Relaxed structures: Cs3BP2

In Cs3BP2, one P atom in 8 was replaced by Se or Sn. All runs used one cell of 24 atoms, in which the atoms and the lattice relaxed.

Se substituting for P in Cs3BP2 (C2/c), 1 in 8, relaxed in r2SCAN (VASP):
24
Lattice="0.0206 9.8289 0.0018 -9.9213 -0.0209 -0.0176 1.6022 -4.9094 9.3467" pbc="T T T"
Cs -7.098 0.497 0.211
Cs -2.08 5.44 0.227
P -4.32 2.803 1.346
P -9.257 7.692 1.393
Cs -5.736 6.435 2.221
B -5.792 2.82 2.33
B -0.839 7.736 2.348
Cs -0.881 1.543 2.388
P -7.274 2.793 3.3
P -2.334 7.708 3.297
Cs -4.493 0.556 4.446
Cs 0.419 5.397 4.467
Cs -8.775 -0.549 4.813
Cs -3.734 4.372 4.819
Se -5.924 -2.758 6.005
P -1.01 2.098 6.087
B -7.524 -2.853 6.986
Cs -2.438 -1.466 7.005
B -2.517 2.1 7.015
Cs -7.498 3.236 7.022
P -4.034 2.137 7.926
P 0.981 -2.795 7.996
Cs -6.173 -0.563 9.166
Cs -1.25 4.406 9.156

Se substituting for P in Cs3BP2 (C2/c), 1 in 8, relaxed in PBEsol (VASP):
24
Lattice="0.0216 9.6268 0.0043 -9.749 -0.0218 -0.0222 1.5784 -4.8058 9.1633" pbc="T T T"
Cs -6.974 0.496 0.201
Cs -2.026 5.329 0.211
P -4.212 2.753 1.298
P -9.056 7.522 1.342
Cs -5.625 6.294 2.17
Cs -0.869 1.504 2.343
B -5.692 2.763 2.285
B -0.821 7.576 2.298
P -7.184 2.724 3.251
P -2.322 7.554 3.251
Cs -4.422 0.554 4.368
Cs 0.413 5.297 4.386
Cs -8.616 -0.551 4.707
Cs -3.655 4.277 4.718
Se -5.793 -2.694 5.861
P -0.954 2.054 5.951
B -7.39 -2.794 6.85
Cs -2.391 -1.433 6.865
B -2.469 2.058 6.879
Cs -7.366 3.185 6.883
P -3.997 2.099 7.785
P 0.932 -2.734 7.867
Cs -6.066 -0.556 8.991
Cs -1.235 4.312 8.983

Sn substituting for P in Cs3BP2 (C2/c), 1 in 8, spin-polarized, relaxed in r2SCAN (VASP):
24
Lattice="-0.0483 9.7855 0.0181 -10.0983 0.0489 0.024 1.6266 -4.8835 9.4415" pbc="T T T"
Cs -2.212 5.447 0.203
Cs -7.123 0.429 0.358
P -9.487 7.67 1.401
P -4.423 2.841 1.46
Cs -5.809 6.433 2.26
B -0.878 7.711 2.327
Cs -0.914 1.555 2.38
B -5.921 2.857 2.407
P -7.423 2.822 3.346
P -2.366 7.76 3.29
Cs -4.568 0.572 4.496
Cs 0.421 5.388 4.489
Cs -3.701 4.402 4.846
Cs -9.043 -0.436 4.89
Sn -6.072 -2.804 6.119
P -1.054 2.165 6.166
Cs -2.548 -1.434 7.084
B -2.569 2.114 7.084
Cs -7.592 3.279 7.116
B -7.896 -2.774 7.279
P -4.08 2.093 8.005
P 0.727 -2.632 8.168
Cs -1.368 4.431 9.255
Cs -6.342 -0.478 9.372

Sn substituting for P in Cs3BP2 (C2/c), 1 in 8, spin-polarized, relaxed in PBEsol (VASP):
24
Lattice="-0.0553 9.6103 0.0103 -9.9022 0.0562 0.0327 1.5903 -4.8045 9.241" pbc="T T T"
Cs -2.163 5.359 0.184
Cs -6.991 0.438 0.345
P -4.308 2.792 1.399
P -9.26 7.526 1.374
Cs -5.695 6.313 2.212
Cs -0.9 1.517 2.333
B -0.862 7.576 2.28
B -5.81 2.821 2.351
P -2.362 7.635 3.235
P -7.316 2.8 3.297
Cs -4.502 0.574 4.411
Cs 0.396 5.3 4.403
Cs -3.608 4.31 4.723
Cs -8.848 -0.424 4.797
Sn -5.929 -2.784 5.983
P -1.01 2.112 6.012
Cs -2.513 -1.411 6.928
B -2.53 2.063 6.934
Cs -7.455 3.227 6.971
B -7.749 -2.728 7.13
P -4.048 2.047 7.858
P 0.667 -2.586 8.011
Cs -1.364 4.338 9.062
Cs -6.247 -0.469 9.176
